Crystal record: CaCu3InS4 (Ama2)

CaCu3InS4 was derived from BaCu3InS4 (Ama2) by replacing Ba by Ca.

VASP relaxed the cell in r2SCAN, with PBE PAW potentials (S, Ca_sv, Cu, In_d), a 520 eV cutoff, Gaussian smearing of 0.02 eV. That geometry also served for the hybrid HSE06 (VASP). A copy was also relaxed with PBEsol (GPAW).

Computing times, on virtual CPUs of a shared Intel Xeon server
Method | k-points | One run
r2SCAN (VASP) | 2×4×4 | not given
PBEsol (GPAW) | 2×4×4 | 4.1 min on 4 CPUs
rSCAN (GPAW) | 2×4×4 | 16 min on 8 CPUs
r2SCANh (VASP) | 1×2×2 | not given
HSE06 (VASP) | 1×2×2 | not given
One run is the wall time to compute the 18-atom cell from scratch, at fixed geometry with those k-points, plus any analysis of its bands, orbitals and charges, which differs between methods.

The formation energy's elemental references include the S8 molecule. Optical values are for the mean permittivity over polarisations, from direct transitions, broadened by 0.1 eV or more, and lack excitons, local fields and phonons. They have a k-mesh of their own (4×6×6), which can leave them a few per cent off. For HSE06 they come from the transitions of r2SCAN, all moved by the difference between the direct gaps, which can jump by a few tenths of an eV where that gap changes its k-point or its bands. The onset of absorption is not the band gap. In tests on known crystals, it was typically 23% too low in PBEsol and 8% too low in r2SCAN, but 9% too high with the hybrid HSE06. In tests on transparent crystals, the index at 589 nm was typically 11% too high in PBEsol and 6% too high in r2SCAN, and 3 or 4% off with the hybrid HSE06.

{"space_group": "Ama2 (No. 40)", "abc_angstrom": [10.287, 10.395, 6.585], "angles": [90, 90, 90], "sites": [["S", "4b", 0.25, 0.0743, 0.7818], ["S", "4b", 0.75, 0.0881, 0.2222], ["S", "8c", 0.0681, 0.2526, 0.2611], ["Cu", "4b", 0.25, 0.1218, 0.2852], ["Cu", "8c", 0.1272, 0.2174, 0.5929], ["In", "4b", 0.25, 0.3706, 0.0872], ["Ca", "4a", 0, 0, 0.0113]]}

Property | r2SCAN | HSE06 | PBEsol
Band gap (eV) | 0.92 | 1.78 | 0.57
Formation energy (eV/atom) | −0.828 | n/a | −0.709
Volume per atom (Å³) | 19.56 | n/a | 19.07
Onset of strong absorption (10 per μm), in eV | 2.18 | 2.85 | 1.82
Reflectance at 589 nm (%) | 28.4 | 23.8 | 32.4
Refractive index at 589 nm | 3.23 | 2.90 | 3.51

In r2SCAN the gap is indirect; the valence edge is mainly Cu d and S p.

At 0 K, the machine-learned potential PET-OMat-S finds a vibration that is very soft or unstable.